Computed properties of MgCd3Se2S2 (Cmm2)

This crystal was modelled from CdS (F-43m) by replacing 25% of the Cd by Mg in an ordered pattern, then making a 1 + 1 superlattice of S and Se (001) planes.

Method
The geometry is from PBE (VASP, 450 eV cutoff) under symmetry constraints. Single-point runs followed with the hybrid HSE06@PBE (GPAW). Values from the machine-learned potential MACE-MPA-0 follow a separate relaxation.

Computing times, on virtual CPUs of a shared server
Method | k-points | One run
PBE (VASP) | 4×4×4 | not given
GLLB-SC (GPAW) | 4×4×4 | 69 s on 2 CPUs
HSE06@PBE (GPAW) | 3×3×3 | 2 min on 2 CPUs
MACE-MPA-0 | n/a | under 1 s on 1 CPU
One run is the wall time to compute the 8-atom cell from scratch, at fixed geometry with those k-points, plus any analysis of its bands, orbitals and charges, which differs between methods.

The formation energy's elemental references include the S8 molecule.

Structure
The crystal is orthorhombic (Cmm2). Its primitive cell in extended XYZ format, in Å:
8
Lattice="6.0086 0.0056 0 0.0056 6.0086 0 0 0 6.0071" pbc="T T T"
Se 1.459 1.459 1.465
Se 4.555 4.555 1.465
S 4.542 1.473 4.544
S 1.473 4.542 4.544
Mg 0 0 5.904
Cd 3.004 0.003 3.077
Cd 3.007 3.007 5.959
Cd 0.003 3.004 3.077

Properties
Property | Method and value
Band gap (eV) | PBE gives 1.18, HSE06@PBE gives 1.99
Formation energy (eV/atom) | PBE gives −0.797, MACE-MPA-0 gives −0.807
Volume per atom (Å³) | PBE gives 27.11, MACE-MPA-0 gives 27.43
Bulk modulus (GPa) | MACE-MPA-0 gives 46
Harmonic-mean electron mass (m_e) | PBE gives 0.131
Harmonic-mean hole mass (m_e) | PBE gives 0.36

In PBE the gap is direct in this ordered cell; the valence edge is mainly Se p and S p; the conduction edge is mainly Cd s and S s.

Stability
At 0 K, MACE-MPA-0 finds no imaginary vibration in a supercell of 64 atoms.